Relaxed structures: ScGaN2

Hydrostatic pressure was applied to ScGaN2. The atoms and the lattice relaxed at each pressure.

ScGaN2 (P3m1), relaxed in RPBE (Quantum ESPRESSO):
{"group": "P3m1", "cell": {"a": 3.41, "c": 5.347}, "sites": [["Ga", "1b", "1/3", "2/3", 0.4998], ["N", "1a", 0, 0, 0.392], ["N", "1b", "1/3", "2/3", 0.8706], ["Sc", "1a", 0, 0, 0.9876]]}

ScGaN2 (P3m1), at 5 GPa, relaxed in PBEsol (VASP):
{"group": "P3m1", "cell": {"a": 3.334, "c": 5.155}, "sites": [["Ga", "1b", "1/3", "2/3", 0.4966], ["N", "1a", 0, 0, 0.3966], ["N", "1b", "1/3", "2/3", 0.8705], ["Sc", "1a", 0, 0, 0.9863]]}

ScGaN2 (P3m1), at 10 GPa, relaxed in PBEsol (VASP):
{"group": "P3m1", "cell": {"a": 3.316, "c": 5.065}, "sites": [["Ga", "1b", "1/3", "2/3", 0.4943], ["N", "1a", 0, 0, 0.399], ["N", "1b", "1/3", "2/3", 0.8724], ["Sc", "1a", 0, 0, 0.9844]]}

ScGaN2 (P3m1), at 10 GPa, relaxed in RPBE (Quantum ESPRESSO):
{"group": "P3m1", "cell": {"a": 3.352, "c": 5.189}, "sites": [["Ga", "1b", "1/3", "2/3", 0.4966], ["N", "1a", 0, 0, 0.395], ["N", "1b", "1/3", "2/3", 0.872], ["Sc", "1a", 0, 0, 0.9864]]}

ScGaN2 (P3m1), at 10 GPa, relaxed in LDA (CP2K):
{"group": "P3m1", "cell": {"a": 3.305, "c": 4.998}, "sites": [["Ga", "1b", "1/3", "2/3", 0.4927], ["N", "1a", 0, 0, 0.3997], ["N", "1b", "1/3", "2/3", 0.8752], ["Sc", "1a", 0, 0, 0.9824]]}

ScGaN2 (P3m1), at 15 GPa, relaxed in PBEsol (VASP):
{"group": "P3m1", "cell": {"a": 3.323, "c": 4.898}, "sites": [["Ga", "1b", "1/3", "2/3", 0.4886], ["N", "1a", 0, 0, 0.405], ["N", "1b", "1/3", "2/3", 0.8786], ["Sc", "1a", 0, 0, 0.9778]]}
